Relaxed structures: Sc2SbTe

In Sc2SbTe, one Te atom in 8 was replaced by P, S or Se. All runs used one cell of 32 atoms, in which the atoms and the lattice relaxed.

P substituting for Te in Sc2SbTe (P4/mmm), 1 in 8, relaxed in r2SCAN:
{"group": "I4/mmm", "cell": {"a": 11.71, "c": 11.702}, "sites": [["P", "2a", 0, 0, 0], ["Sb", "16n", 0, 0.2501, 0.2501], ["Sc", "4d", 0, 0.5, 0.25], ["Sc", "4e", 0, 0, 0.2278], ["Sc", "8f", 0.25, 0.25, 0.25], ["Sc", "8i", 0, 0.2233, 0], ["Sc", "8j", 0, 0.2488, 0.5], ["Te", "2b", 0, 0, 0.5], ["Te", "4c", 0, 0.5, 0], ["Te", "8h", 0.2496, 0.2496, 0]]}

P substituting for Te in Sc2SbTe (P4/mmm), 1 in 8, relaxed in PBEsol:
{"group": "I4/mmm", "cell": {"a": 11.551, "c": 11.542}, "sites": [["P", "2a", 0, 0, 0], ["Sb", "16n", 0, 0.2501, 0.25], ["Sc", "4d", 0, 0.5, 0.25], ["Sc", "4e", 0, 0, 0.2288], ["Sc", "8f", 0.25, 0.25, 0.25], ["Sc", "8i", 0, 0.2247, 0], ["Sc", "8j", 0, 0.249, 0.5], ["Te", "2b", 0, 0, 0.5], ["Te", "4c", 0, 0.5, 0], ["Te", "8h", 0.2496, 0.2496, 0]]}

S substituting for Te in Sc2SbTe (P4/mmm), 1 in 8, relaxed in r2SCAN:
{"group": "I4/mmm", "cell": {"a": 11.694, "c": 11.689}, "sites": [["S", "2a", 0, 0, 0], ["Sb", "16n", 0, 0.2498, 0.2496], ["Sc", "4d", 0, 0.5, 0.25], ["Sc", "4e", 0, 0, 0.2273], ["Sc", "8f", 0.25, 0.25, 0.25], ["Sc", "8i", 0, 0.2228, 0], ["Sc", "8j", 0, 0.2474, 0.5], ["Te", "2b", 0, 0, 0.5], ["Te", "4c", 0, 0.5, 0], ["Te", "8h", 0.2492, 0.2492, 0]]}

S substituting for Te in Sc2SbTe (P4/mmm), 1 in 8, relaxed in PBEsol:
{"group": "I4/mmm", "cell": {"a": 11.537, "c": 11.53}, "sites": [["S", "2a", 0, 0, 0], ["Sb", "16n", 0, 0.2499, 0.2497], ["Sc", "4d", 0, 0.5, 0.25], ["Sc", "4e", 0, 0, 0.2273], ["Sc", "8f", 0.25, 0.25, 0.25], ["Sc", "8i", 0, 0.2232, 0], ["Sc", "8j", 0, 0.2477, 0.5], ["Te", "2b", 0, 0, 0.5], ["Te", "4c", 0, 0.5, 0], ["Te", "8h", 0.2493, 0.2493, 0]]}

Se substituting for Te in Sc2SbTe (P4/mmm), 1 in 8, relaxed in r2SCAN:
{"group": "I4/mmm", "cell": {"a": 11.715, "c": 11.713}, "sites": [["Sb", "16n", 0, 0.25, 0.2498], ["Sc", "4d", 0, 0.5, 0.25], ["Sc", "4e", 0, 0, 0.2382], ["Sc", "8f", 0.25, 0.25, 0.25], ["Sc", "8i", 0, 0.2343, 0], ["Sc", "8j", 0, 0.2478, 0.5], ["Se", "2a", 0, 0, 0], ["Te", "2b", 0, 0, 0.5], ["Te", "4c", 0, 0.5, 0], ["Te", "8h", 0.2496, 0.2496, 0]]}

Se substituting for Te in Sc2SbTe (P4/mmm), 1 in 8, relaxed in PBEsol:
{"group": "I4/mmm", "cell": {"a": 11.558, "c": 11.554}, "sites": [["Sb", "16n", 0, 0.2501, 0.2499], ["Sc", "4d", 0, 0.5, 0.25], ["Sc", "4e", 0, 0, 0.2377], ["Sc", "8f", 0.25, 0.25, 0.25], ["Sc", "8i", 0, 0.2342, 0], ["Sc", "8j", 0, 0.2481, 0.5], ["Se", "2a", 0, 0, 0], ["Te", "2b", 0, 0, 0.5], ["Te", "4c", 0, 0.5, 0], ["Te", "8h", 0.2497, 0.2497, 0]]}
